Relaxed structures: MgLaNi4

In MgLaNi4, one Mg atom in 4 was replaced by Li, Zn or Cd. All runs used one cell of 24 atoms, in which the atoms and the lattice relaxed.

MgLaNi4 (F-43m), relaxed in r2SCAN (VASP):
{"group": "F-43m", "cell": {"a": 7.075}, "sites": [["La", "4a", 0, 0, 0], ["Mg", "4d", 0.25, 0.25, 0.75], ["Ni", "16e", 0.1231, 0.1231, 0.3769]]}

MgLaNi4 (F-43m), relaxed in PBEsol (VASP):
{"group": "F-43m", "cell": {"a": 7.028}, "sites": [["La", "4a", 0, 0, 0], ["Mg", "4d", 0.25, 0.25, 0.75], ["Ni", "16e", 0.1234, 0.1234, 0.3766]]}

Li substituting for Mg in MgLaNi4 (F-43m), 1 in 4, relaxed in r2SCAN (VASP):
{"group": "P-43m", "cell": {"a": 7.052}, "sites": [["La", "4e", 0.2587, 0.2587, 0.7413], ["Li", "1b", 0.5, 0.5, 0.5], ["Mg", "3d", 0, 0, 0.5], ["Ni", "4e", 0.1261, 0.1261, 0.1261], ["Ni", "12i", 0.1213, 0.3702, 0.3702]]}

Li substituting for Mg in MgLaNi4 (F-43m), 1 in 4, relaxed in PBEsol (VASP):
{"group": "P-43m", "cell": {"a": 7.006}, "sites": [["La", "4e", 0.2586, 0.2586, 0.7414], ["Li", "1b", 0.5, 0.5, 0.5], ["Mg", "3d", 0, 0, 0.5], ["Ni", "4e", 0.1259, 0.1259, 0.1259], ["Ni", "12i", 0.1217, 0.3709, 0.3709]]}

Zn substituting for Mg in MgLaNi4 (F-43m), 1 in 4, relaxed in r2SCAN (VASP):
{"group": "P-43m", "cell": {"a": 7.056}, "sites": [["La", "4e", 0.2537, 0.2537, 0.7463], ["Mg", "3d", 0, 0, 0.5], ["Ni", "4e", 0.1261, 0.1261, 0.1261], ["Ni", "12i", 0.1266, 0.3725, 0.3725], ["Zn", "1b", 0.5, 0.5, 0.5]]}

Zn substituting for Mg in MgLaNi4 (F-43m), 1 in 4, relaxed in PBEsol (VASP):
{"group": "P-43m", "cell": {"a": 7.008}, "sites": [["La", "4e", 0.2536, 0.2536, 0.7464], ["Mg", "3d", 0, 0, 0.5], ["Ni", "4e", 0.1259, 0.1259, 0.1259], ["Ni", "12i", 0.127, 0.3732, 0.3732], ["Zn", "1b", 0.5, 0.5, 0.5]]}

Cd substituting for Mg in MgLaNi4 (F-43m), 1 in 4, relaxed in r2SCAN (VASP):
{"group": "P-43m", "cell": {"a": 7.088}, "sites": [["Cd", "1b", 0.5, 0.5, 0.5], ["La", "4e", 0.2497, 0.2497, 0.7503], ["Mg", "3d", 0, 0, 0.5], ["Ni", "4e", 0.1264, 0.1264, 0.1264], ["Ni", "12i", 0.1248, 0.3718, 0.3718]]}

Cd substituting for Mg in MgLaNi4 (F-43m), 1 in 4, relaxed in PBEsol (VASP):
{"group": "P-43m", "cell": {"a": 7.039}, "sites": [["Cd", "1b", 0.5, 0.5, 0.5], ["La", "4e", 0.2498, 0.2498, 0.7502], ["Mg", "3d", 0, 0, 0.5], ["Ni", "4e", 0.1261, 0.1261, 0.1261], ["Ni", "12i", 0.1252, 0.3725, 0.3725]]}

Cd substituting for Mg in MgLaNi4 (F-43m), 1 in 4, relaxed in LDA (CP2K):
{"group": "P-43m", "cell": {"a": 6.974}, "sites": [["Cd", "1b", 0.5, 0.5, 0.5], ["La", "4e", 0.2494, 0.2494, 0.7506], ["Mg", "3d", 0, 0, 0.5], ["Ni", "4e", 0.1263, 0.1263, 0.1263], ["Ni", "12i", 0.1261, 0.3729, 0.3729]]}
